Relaxed structures: Pd4Cu5

Films of Pd4Cu5 with (110) faces were cut to different thicknesses. Each has the bulk's composition, and bare surfaces. Indices refer to the conventional cell of the ordered crystal (I4/mmm). On the cubic axes of the simpler crystal in which Cu and Pd aren't told apart, (110) is of the type {100}. The in-plane lattice was held at the bulk's, and all atoms relaxed.

Pd4Cu5 (I4/mmm), relaxed in r2SCAN+rVV10:
{"group": "I4/mmm", "cell": {"a": 8.025, "c": 3.622}, "sites": [["Cu", "2a", 0, 0, 0], ["Cu", "8i", 0, 0.3405, 0], ["Pd", "8h", 0.1658, 0.1658, 0.5]]}

The (110) surface of Pd4Cu5 (I4/mmm), 5.7 Å film, relaxed in r2SCAN:
9
Lattice="5.9822 0.0086 0 -1.1128 3.4664 0 0 0 16.8432" pbc="T T F"
Pd 0 0 6.429
Cu 3.594 1.154 6.625
Cu 1.275 2.321 6.625
Pd 1.755 0.563 8.422
Cu -0.556 1.733 8.422
Pd 3.114 2.912 8.422
Cu 3.594 1.154 10.218
Cu 1.275 2.321 10.218
Pd 0 0 10.415

The (110) surface of Pd4Cu5 (I4/mmm), 5.7 Å film, relaxed in PBEsol:
9
Lattice="5.9391 0 0 -1.1097 3.4569 0 0 0 16.8432" pbc="T T F"
Pd 0 0 6.451
Cu 3.569 1.146 6.633
Cu 1.26 2.311 6.633
Pd 1.746 0.561 8.422
Cu -0.555 1.728 8.422
Pd 3.083 2.896 8.422
Cu 3.569 1.146 10.211
Cu 1.26 2.311 10.211
Pd 0 0 10.393

The (110) surface of Pd4Cu5 (I4/mmm), 5.7 Å film, relaxed in r2SCAN+rVV10:
9
Lattice="5.9566 0.0101 0 -1.1071 3.4487 0 0 0 16.8432" pbc="T T F"
Pd 0 0 6.43
Cu 3.577 1.148 6.622
Cu 1.273 2.311 6.622
Pd 1.747 0.561 8.422
Cu -0.554 1.724 8.422
Pd 3.103 2.898 8.422
Cu 3.577 1.148 10.221
Cu 1.273 2.311 10.221
Pd 0 0 10.413

The (110) surface of Pd4Cu5 (I4/mmm), 11.3 Å film, relaxed in r2SCAN+rVV10:
18
Lattice="5.9566 0.0101 0 -1.1071 3.4487 0 0 0 22.4981" pbc="T T F"
Pd 0 0 6.424
Cu 3.575 1.148 6.6
Cu 1.274 2.311 6.6
Pd 1.771 0.569 8.414
Cu -0.554 1.724 8.36
Pd 3.078 2.89 8.414
Pd 0 0 10.3
Cu 3.56 1.143 10.342
Cu 1.289 2.316 10.342
Cu 1.843 0.591 12.156
Pd -0.554 1.724 12.198
Cu 3.007 2.867 12.156
Cu 0 0 14.138
Pd 3.632 1.166 14.084
Pd 1.218 2.293 14.084
Cu 1.828 0.587 15.899
Cu 3.022 2.872 15.899
Pd -0.554 1.724 16.074

The (110) surface of Pd4Cu5 (I4/mmm), 17.0 Å film, relaxed in r2SCAN:
27
Lattice="5.9822 0.0086 0 -1.1128 3.4664 0 0 0 28.1529" pbc="T T F"
Pd 0 0 6.391
Cu 3.595 1.154 6.566
Cu 1.275 2.321 6.566
Cu -0.556 1.733 8.327
Pd 1.781 0.572 8.382
Pd 3.088 2.903 8.382
Pd 0 0 10.271
Cu 3.577 1.148 10.318
Cu 1.293 2.327 10.318
Cu 1.846 0.593 12.138
Cu 3.023 2.882 12.138
Pd -0.556 1.733 12.182
Cu 0 0 14.076
Pd 3.625 1.164 14.076
Pd 1.244 2.311 14.076
Cu 1.846 0.593 16.015
Pd -0.556 1.733 15.971
Cu 3.023 2.882 16.015
Cu 3.577 1.148 17.835
Cu 1.293 2.327 17.835
Pd 0 0 17.882
Pd 1.781 0.572 19.771
Cu -0.556 1.733 19.826
Pd 3.088 2.903 19.771
Cu 3.595 1.154 21.587
Cu 1.275 2.321 21.587
Pd 0 0 21.762

The (110) surface of Pd4Cu5 (I4/mmm), 17.0 Å film, relaxed in PBEsol:
27
Lattice="5.9391 0 0 -1.1097 3.4569 0 0 0 28.1529" pbc="T T F"
Pd 0 0 6.458
Cu 3.571 1.146 6.616
Cu 1.259 2.311 6.616
Pd 1.771 0.569 8.424
Cu -0.555 1.728 8.379
Pd 3.058 2.888 8.424
Pd 0 0 10.302
Cu 3.552 1.14 10.342
Cu 1.277 2.316 10.342
Cu 1.829 0.587 12.156
Pd -0.555 1.728 12.195
Cu 3 2.87 12.156
Cu 0 0 14.076
Pd 3.596 1.154 14.076
Pd 1.233 2.302 14.076
Cu 1.829 0.587 15.997
Pd -0.555 1.728 15.958
Cu 3 2.87 15.997
Cu 3.552 1.14 17.811
Cu 1.277 2.316 17.811
Pd 0 0 17.851
Pd 1.771 0.569 19.729
Pd 3.058 2.888 19.729
Cu -0.555 1.728 19.774
Cu 3.571 1.146 21.537
Cu 1.259 2.311 21.537
Pd 0 0 21.694

The (110) surface of Pd4Cu5 (I4/mmm), 17.0 Å film, relaxed in r2SCAN+rVV10:
27
Lattice="5.9566 0.0101 0 -1.1071 3.4487 0 0 0 28.1529" pbc="T T F"
Pd 0 0 6.415
Cu 3.578 1.148 6.585
Cu 1.272 2.31 6.585
Cu -0.554 1.724 8.35
Pd 1.773 0.569 8.403
Pd 3.076 2.89 8.403
Pd 0 0 10.285
Cu 3.561 1.143 10.333
Cu 1.289 2.316 10.333
Cu 1.839 0.59 12.145
Cu 3.01 2.868 12.145
Pd -0.554 1.724 12.19
Cu 0 0 14.076
Pd 3.61 1.159 14.076
Pd 1.239 2.3 14.076
Cu 1.839 0.59 16.008
Pd -0.554 1.724 15.963
Cu 3.01 2.868 16.008
Cu 3.561 1.143 17.82
Cu 1.289 2.316 17.82
Pd 0 0 17.867
Pd 1.773 0.569 19.75
Pd 3.076 2.89 19.75
Cu -0.554 1.724 19.803
Cu 3.578 1.148 21.568
Cu 1.272 2.31 21.568
Pd 0 0 21.738

The (110) surface of Pd4Cu5 (I4/mmm), 22.6 Å film, relaxed in r2SCAN:
36
Lattice="5.9822 0.0086 0 -1.1128 3.4664 0 0 0 33.8078" pbc="T T F"
Pd 0 0 6.374
Cu 3.593 1.154 6.553
Cu 1.276 2.321 6.553
Cu -0.556 1.733 8.311
Pd 1.78 0.571 8.366
Pd 3.089 2.903 8.366
Pd 0 0 10.254
Cu 3.576 1.148 10.299
Cu 1.293 2.327 10.299
Cu 1.846 0.592 12.118
Cu 3.024 2.882 12.118
Pd -0.556 1.733 12.163
Cu 0 0 14.057
Pd 3.626 1.164 14.056
Pd 1.244 2.311 14.056
Pd -0.556 1.733 15.946
Cu 1.846 0.593 15.994
Cu 3.023 2.882 15.994
Cu 3.58 1.149 17.814
Cu 1.29 2.326 17.814
Pd 0 0 17.861
Pd 1.8 0.578 19.751
Cu -0.556 1.733 19.751
Pd 3.069 2.897 19.751
Pd 0 0 21.644
Cu 3.58 1.149 21.69
Cu 1.289 2.326 21.69
Cu 1.85 0.594 23.508
Cu 3.02 2.881 23.508
Pd -0.556 1.733 23.554
Pd 3.646 1.17 25.441
Pd 1.224 2.305 25.441
Cu 0 0 25.497
Cu 1.833 0.588 27.255
Cu 3.037 2.887 27.255
Pd -0.556 1.733 27.433

The (110) surface of Pd4Cu5 (I4/mmm), 22.6 Å film, relaxed in PBEsol:
36
Lattice="5.9391 0 0 -1.1097 3.4569 0 0 0 33.8078" pbc="T T F"
Pd 0 0 6.463
Cu 3.57 1.146 6.622
Cu 1.26 2.311 6.622
Pd 1.771 0.568 8.428
Cu -0.555 1.728 8.383
Pd 3.058 2.888 8.428
Pd 0 0 10.305
Cu 3.552 1.14 10.344
Cu 1.277 2.316 10.344
Cu 1.829 0.587 12.157
Pd -0.555 1.728 12.197
Cu 3.001 2.87 12.157
Cu 0 0 14.078
Pd 3.596 1.154 14.077
Pd 1.233 2.302 14.077
Cu 1.829 0.587 15.997
Pd -0.555 1.728 15.955
Cu 3 2.87 15.997
Cu 3.555 1.141 17.81
Cu 1.274 2.316 17.81
Pd 0 0 17.853
Pd 1.788 0.574 19.73
Cu -0.555 1.728 19.73
Pd 3.041 2.883 19.73
Pd 0 0 21.611
Cu 3.556 1.141 21.651
Cu 1.274 2.315 21.651
Cu 1.832 0.588 23.463
Pd -0.555 1.728 23.503
Cu 2.997 2.869 23.463
Cu 0 0 25.425
Pd 3.613 1.16 25.379
Pd 1.216 2.297 25.379
Cu 1.815 0.583 27.185
Cu 3.015 2.874 27.185
Pd -0.555 1.728 27.344

The (110) surface of Pd4Cu5 (I4/mmm), 22.6 Å film, relaxed in r2SCAN+rVV10:
36
Lattice="5.9566 0.0101 0 -1.1071 3.4487 0 0 0 33.8078" pbc="T T F"
Pd 0 0 6.41
Cu 3.576 1.148 6.582
Cu 1.273 2.311 6.582
Cu -0.554 1.724 8.345
Pd 1.773 0.569 8.398
Pd 3.077 2.89 8.398
Pd 0 0 10.279
Cu 3.561 1.143 10.326
Cu 1.289 2.316 10.326
Cu 1.839 0.59 12.137
Cu 3.011 2.869 12.137
Pd -0.554 1.724 12.183
Cu 0 0 14.068
Pd 3.611 1.159 14.068
Pd 1.239 2.3 14.068
Pd -0.554 1.724 15.95
Cu 1.839 0.59 15.998
Cu 3.01 2.868 15.998
Cu 3.564 1.144 17.809
Cu 1.286 2.315 17.809
Pd 0 0 17.858
Pd 1.792 0.575 19.74
Cu -0.554 1.724 19.74
Pd 3.057 2.883 19.74
Pd 0 0 21.625
Cu 3.564 1.144 21.671
Cu 1.285 2.315 21.671
Cu 1.842 0.591 23.482
Pd -0.554 1.724 23.528
Cu 3.007 2.867 23.482
Pd 3.63 1.165 25.41
Pd 1.219 2.293 25.41
Cu 0 0 25.463
Cu 1.827 0.586 27.226
Cu 3.023 2.872 27.226
Pd -0.554 1.724 27.398
